Relaxed structures: In4SbAs3

In In4SbAs3, every As atom was replaced by N, P or Bi. Each began in the structure of In4SbAs3, and the atoms and the lattice relaxed within its symmetry.

In4SbAs3 (P-43m), relaxed in LDA (our DFT code):
{"group": "P-43m", "cell": {"a": 6.135}, "sites": [["As", "3d", 0, 0, 0.5], ["In", "4e", 0.2418, 0.2418, 0.7582], ["Sb", "1b", 0.5, 0.5, 0.5]]}

In4SbAs3 (P-43m), relaxed in r2SCAN+D3(BJ)-ATM (our DFT code):
{"group": "P-43m", "cell": {"a": 6.198}, "sites": [["As", "3d", 0, 0, 0.5], ["In", "4e", 0.2418, 0.2418, 0.7582], ["Sb", "1b", 0.5, 0.5, 0.5]]}

In4SbAs3 (P-43m), relaxed in PBE (SIESTA):
{"group": "P-43m", "cell": {"a": 6.332}, "sites": [["As", "3d", 0, 0, 0.5], ["In", "4e", 0.2422, 0.2422, 0.7578], ["Sb", "1b", 0.5, 0.5, 0.5]]}

In4SbN3 (P-43m), relaxed in LDA (our DFT code):
{"group": "P-43m", "cell": {"a": 5.318}, "sites": [["In", "4e", 0.2173, 0.2173, 0.7827], ["N", "3d", 0, 0, 0.5], ["Sb", "1b", 0.5, 0.5, 0.5]]}

In4SbN3 (P-43m), relaxed in r2SCAN+D3(BJ)-ATM (our DFT code):
{"group": "P-43m", "cell": {"a": 5.376}, "sites": [["In", "4e", 0.2185, 0.2185, 0.7815], ["N", "3d", 0, 0, 0.5], ["Sb", "1b", 0.5, 0.5, 0.5]]}

In4SbP3 (P-43m), relaxed in LDA (our DFT code):
{"group": "P-43m", "cell": {"a": 5.983}, "sites": [["In", "4e", 0.2381, 0.2381, 0.7619], ["P", "3d", 0, 0, 0.5], ["Sb", "1b", 0.5, 0.5, 0.5]]}

In4SbP3 (P-43m), relaxed in r2SCAN+D3(BJ)-ATM (our DFT code):
{"group": "P-43m", "cell": {"a": 6.046}, "sites": [["In", "4e", 0.2382, 0.2382, 0.7618], ["P", "3d", 0, 0, 0.5], ["Sb", "1b", 0.5, 0.5, 0.5]]}

In4SbP3 (P-43m), relaxed in PBE (SIESTA):
{"group": "P-43m", "cell": {"a": 6.161}, "sites": [["In", "4e", 0.2385, 0.2385, 0.7615], ["P", "3d", 0, 0, 0.5], ["Sb", "1b", 0.5, 0.5, 0.5]]}

In4Bi3Sb (P-43m), relaxed in LDA (our DFT code):
{"group": "P-43m", "cell": {"a": 6.597}, "sites": [["Bi", "3d", 0, 0, 0.5], ["In", "4e", 0.2536, 0.2536, 0.7464], ["Sb", "1b", 0.5, 0.5, 0.5]]}

In4Bi3Sb (P-43m), relaxed in r2SCAN+D3(BJ)-ATM (our DFT code):
{"group": "P-43m", "cell": {"a": 6.676}, "sites": [["Bi", "3d", 0, 0, 0.5], ["In", "4e", 0.2534, 0.2534, 0.7466], ["Sb", "1b", 0.5, 0.5, 0.5]]}

In4SbP3 (P-43m), held on the lattice of In4SbAs3, relaxed in LDA (our DFT code):
{"group": "P-43m", "cell": {"a": 6.135}, "sites": [["In", "4e", 0.2386, 0.2386, 0.7614], ["P", "3d", 0, 0, 0.5], ["Sb", "1b", 0.5, 0.5, 0.5]]}

In4SbP3 (P-43m), held on the lattice of In4SbAs3, relaxed in r2SCAN+D3(BJ)-ATM (our DFT code):
{"group": "P-43m", "cell": {"a": 6.198}, "sites": [["In", "4e", 0.2387, 0.2387, 0.7613], ["P", "3d", 0, 0, 0.5], ["Sb", "1b", 0.5, 0.5, 0.5]]}
